Relaxed structures: In3Ga2P4Sb

In In3Ga2P4Sb, every Ga atom was replaced by B or Al. Each began in the structure of In3Ga2P4Sb, and the atoms and the lattice relaxed within its symmetry.

In3Ga2P4Sb (R3m), relaxed in r2SCAN+D3(BJ)-ATM:
{"group": "R3m", "cell": {"a": 4.114, "c": 50.992}, "sites": [["Ga", "3a", 0, 0, 0.6045], ["Ga", "3a", 0, 0, 0.9975], ["In", "3a", 0, 0, 0.2078], ["In", "3a", 0, 0, 0.3943], ["In", "3a", 0, 0, 0.7943], ["P", "3a", 0, 0, 0.3443], ["P", "3a", 0, 0, 0.5582], ["P", "3a", 0, 0, 0.745], ["P", "3a", 0, 0, 0.9512], ["Sb", "3a", 0, 0, 0.1529]]}

In3Ga2P4Sb (R3m), relaxed in HSE06:
{"group": "R3m", "cell": {"a": 4.131, "c": 51.141}, "sites": [["Ga", "3a", 0, 0, 0.6043], ["Ga", "3a", 0, 0, 0.9975], ["In", "3a", 0, 0, 0.2076], ["In", "3a", 0, 0, 0.3945], ["In", "3a", 0, 0, 0.7945], ["P", "3a", 0, 0, 0.3445], ["P", "3a", 0, 0, 0.558], ["P", "3a", 0, 0, 0.7451], ["P", "3a", 0, 0, 0.9511], ["Sb", "3a", 0, 0, 0.1528]]}

In3B2P4Sb (R3m), unstable to distortion according to a learned potential, relaxed in PBEsol:
{"group": "R3m", "cell": {"a": 3.392, "c": 58.089}, "sites": [["B", "3a", 0, 0, 0.611], ["B", "3a", 0, 0, 0.9889], ["In", "3a", 0, 0, 0.2173], ["In", "3a", 0, 0, 0.3768], ["In", "3a", 0, 0, 0.7846], ["P", "3a", 0, 0, 0.3325], ["P", "3a", 0, 0, 0.5775], ["P", "3a", 0, 0, 0.7374], ["P", "3a", 0, 0, 0.955], ["Sb", "3a", 0, 0, 0.1689]]}

In3B2P4Sb (R3m), unstable to distortion according to a learned potential, relaxed in HSE06:
{"group": "R3m", "cell": {"a": 3.476, "c": 58.307}, "sites": [["B", "3a", 0, 0, 0.0113], ["B", "3a", 0, 0, 0.3889], ["In", "3a", 0, 0, 0.2181], ["In", "3a", 0, 0, 0.624], ["In", "3a", 0, 0, 0.7798], ["P", "3a", 0, 0, 0.045], ["P", "3a", 0, 0, 0.2658], ["P", "3a", 0, 0, 0.4223], ["P", "3a", 0, 0, 0.6676], ["Sb", "3a", 0, 0, 0.8271]]}

In3Al2P4Sb (R3m), relaxed in r2SCAN+D3(BJ)-ATM:
{"group": "R3m", "cell": {"a": 4.116, "c": 50.958}, "sites": [["Al", "3a", 0, 0, 0.6044], ["Al", "3a", 0, 0, 0.9976], ["In", "3a", 0, 0, 0.2076], ["In", "3a", 0, 0, 0.3944], ["In", "3a", 0, 0, 0.7945], ["P", "3a", 0, 0, 0.3442], ["P", "3a", 0, 0, 0.5582], ["P", "3a", 0, 0, 0.7451], ["P", "3a", 0, 0, 0.9511], ["Sb", "3a", 0, 0, 0.1529]]}

In3Al2P4Sb (R3m), held on the lattice of In3Ga2P4Sb, relaxed in r2SCAN:
{"group": "R3m", "cell": {"a": 4.131, "c": 51.181}, "sites": [["Al", "3a", 0, 0, 0.6043], ["Al", "3a", 0, 0, 0.9975], ["In", "3a", 0, 0, 0.2076], ["In", "3a", 0, 0, 0.3945], ["In", "3a", 0, 0, 0.7946], ["P", "3a", 0, 0, 0.3443], ["P", "3a", 0, 0, 0.5582], ["P", "3a", 0, 0, 0.7451], ["P", "3a", 0, 0, 0.9511], ["Sb", "3a", 0, 0, 0.1528]]}

In3Al2P4Sb (R3m), held on the lattice of In3Ga2P4Sb, relaxed in PBEsol:
{"group": "R3m", "cell": {"a": 4.111, "c": 50.979}, "sites": [["Al", "3a", 0, 0, 0.6047], ["Al", "3a", 0, 0, 0.9976], ["In", "3a", 0, 0, 0.2079], ["In", "3a", 0, 0, 0.3942], ["In", "3a", 0, 0, 0.7943], ["P", "3a", 0, 0, 0.3441], ["P", "3a", 0, 0, 0.5583], ["P", "3a", 0, 0, 0.745], ["P", "3a", 0, 0, 0.951], ["Sb", "3a", 0, 0, 0.153]]}

In3Al2P4Sb (R3m), held on the lattice of In3Ga2P4Sb, relaxed in HSE06:
{"group": "R3m", "cell": {"a": 4.132, "c": 51.14}, "sites": [["Al", "3a", 0, 0, 0.0024], ["Al", "3a", 0, 0, 0.3957], ["In", "3a", 0, 0, 0.2053], ["In", "3a", 0, 0, 0.6054], ["In", "3a", 0, 0, 0.7925], ["P", "3a", 0, 0, 0.0489], ["P", "3a", 0, 0, 0.2548], ["P", "3a", 0, 0, 0.4419], ["P", "3a", 0, 0, 0.6557], ["Sb", "3a", 0, 0, 0.8473]]}
